Computed properties of Mg4Se2IBr3 (Cm)

Mg4Se2IBr3 was derived from Mg2SeI2 (P-3m1) by replacing 75% of the I by Br in an ordered pattern.

Our DFT code relaxed the cell in r2SCAN+D3(BJ), with our DFT code's soft PAW datasets, plane waves to 500 eV, Gaussian smearing of 0.02 eV. A copy was also relaxed with rVV10 (our DFT code) and the machine-learned potential PET-OMAD-S+D3(BJ).

Computing times, on virtual CPUs of a shared AMD EPYC server
Method | k-points | One run
r2SCAN+D3(BJ) (our DFT code) | 7×7×7 | 3 min on 2 CPUs
rVV10 (our DFT code) | 7×7×7 | 3 min on 1 CPU
RS-DDH (VASP) | 4×4×4 | not given
HSE06+D3(BJ) (VASP) | 4×4×4 | not given
PET-OMAD-S+D3(BJ) | n/a | under 1 s on 1 CPU
One run is the wall time to compute the 10-atom cell from scratch, at fixed geometry with those k-points, plus any analysis of its bands, orbitals and charges, which differs between methods. One run of RS-DDH (VASP) leaves out the run for its permittivity.

Spin-orbit coupling is left out of the properties listed below, though the crystal holds I. The formation energy's elemental references include the Br2 molecule and the I2 molecule.

Monoclinic, Cm (No. 8), with a = 20.459 Å, b = 3.884 Å, c = 6.708 Å, β = 109.1°
Mg 2a (0.0830, 0, 0.750), 2a (0.5823, 0, 0.248), 2a (0.9208, 0, 0.259), 2a (0.4198, 0, 0.749)
Se 2a (0.0009, 0, 0.001), 2a (0.5020, 0, 0.502)
I 2a (0.3299, 0, 0.998)
Br 2a (0.8436, 0, 0.510), 2a (0.6588, 0, 0.993), 2a (0.1589, 0, 0.490)

Method | Band gap (eV) | Formation energy (eV/atom) | Volume per atom (Å³) | Bulk modulus (GPa)
r2SCAN+D3(BJ) | 3.51 | −1.663 | 25.19 | 27
rVV10 | 2.67 | −1.500 | 25.91 | 28
PET-OMAD-S+D3(BJ) | n/a | −1.520 | 23.55 | 34

In r2SCAN+D3(BJ) the gap is nearly direct in this ordered cell; the valence edge is mainly I p and Se p; the conduction edge is mainly Mg s. The hybrid RS-DDH in the program VASP disagrees on the band gap, giving 4.74 eV.

At 0 K, rVV10 finds no imaginary vibration at the zone centre. Its r2SCAN+D3(BJ) energy of mixing from Mg2SeI2 and Mg2SeBr2 in the P-3m1 structure is +3 meV/atom.